Relaxed structures: CoCuAl5

Biaxial strain was applied to CoCuAl5 in the (010) plane. Positive strain is tensile. Indices refer to the conventional cell of the ordered crystal (Cm). The atoms and the rest of the lattice relaxed, so that the only stress is the imposed one.

CoCuAl5 (Cm), -1% biaxial strain in the (010) plane, relaxed in PBEsol (GPAW):
{"group": "Cm", "cell": {"a": 8.685, "b": 2.829, "c": 7.951, "beta": 92.81}, "sites": [["Al", "2a", 0.1477, 0, 0.5653], ["Al", "2a", 0.1905, 0.5, 0.8826], ["Al", "2a", 0.3005, 0, 0.1394], ["Al", "2a", 0.3755, 0.5, 0.4188], ["Al", "2a", 0.4193, 0, 0.7357], ["Co", "2a", 0.4816, 0.5, 0.9868], ["Cu", "2a", 0.0848, 0.5, 0.2715]]}

CoCuAl5 (Cm), -0.5% biaxial strain in the (010) plane, relaxed in PBEsol (GPAW):
{"group": "Cm", "cell": {"a": 8.729, "b": 2.812, "c": 7.992, "beta": 92.81}, "sites": [["Al", "2a", 0.148, 0, 0.5653], ["Al", "2a", 0.1899, 0.5, 0.8832], ["Al", "2a", 0.3015, 0, 0.1399], ["Al", "2a", 0.3761, 0.5, 0.4193], ["Al", "2a", 0.4189, 0, 0.7357], ["Co", "2a", 0.4807, 0.5, 0.9858], ["Cu", "2a", 0.085, 0.5, 0.2709]]}

CoCuAl5 (Cm), +0.5% biaxial strain in the (010) plane, relaxed in PBEsol (GPAW):
{"group": "Cm", "cell": {"a": 8.816, "b": 2.78, "c": 8.072, "beta": 92.81}, "sites": [["Al", "2a", 0.1485, 0, 0.5653], ["Al", "2a", 0.1885, 0.5, 0.8845], ["Al", "2a", 0.3034, 0, 0.1407], ["Al", "2a", 0.3771, 0.5, 0.4201], ["Al", "2a", 0.4181, 0, 0.7362], ["Co", "2a", 0.479, 0.5, 0.9839], ["Cu", "2a", 0.0854, 0.5, 0.2694]]}

CoCuAl5 (Cm), +1% biaxial strain in the (010) plane, relaxed in PBEsol (GPAW):
{"group": "Cm", "cell": {"a": 8.86, "b": 2.767, "c": 8.112, "beta": 92.81}, "sites": [["Al", "2a", 0.1488, 0, 0.5653], ["Al", "2a", 0.1878, 0.5, 0.8853], ["Al", "2a", 0.3044, 0, 0.1411], ["Al", "2a", 0.3777, 0.5, 0.4203], ["Al", "2a", 0.4176, 0, 0.7366], ["Co", "2a", 0.4781, 0.5, 0.983], ["Cu", "2a", 0.0856, 0.5, 0.2685]]}

CoCuAl5 (Cm), +1% biaxial strain in the (010) plane, relaxed in PBE (CP2K):
{"group": "Cm", "cell": {"a": 8.905, "b": 2.782, "c": 8.185, "beta": 93.07}, "sites": [["Al", "2a", 0.1475, 0, 0.5675], ["Al", "2a", 0.1889, 0.5, 0.8854], ["Al", "2a", 0.3061, 0, 0.1406], ["Al", "2a", 0.3755, 0.5, 0.4214], ["Al", "2a", 0.4174, 0, 0.7359], ["Co", "2a", 0.4781, 0.5, 0.9812], ["Cu", "2a", 0.0865, 0.5, 0.268]]}

CoCuAl5 (Cm), +1% biaxial strain in the (010) plane, other dimensions held, relaxed in PBEsol (GPAW):
{"group": "Cm", "cell": {"a": 8.86, "b": 2.795, "c": 8.112, "beta": 92.81}, "sites": [["Al", "2a", 0.1487, 0, 0.5653], ["Al", "2a", 0.1876, 0.5, 0.886], ["Al", "2a", 0.3048, 0, 0.1411], ["Al", "2a", 0.3777, 0.5, 0.4201], ["Al", "2a", 0.4174, 0, 0.7365], ["Co", "2a", 0.4777, 0.5, 0.9825], ["Cu", "2a", 0.086, 0.5, 0.2685]]}
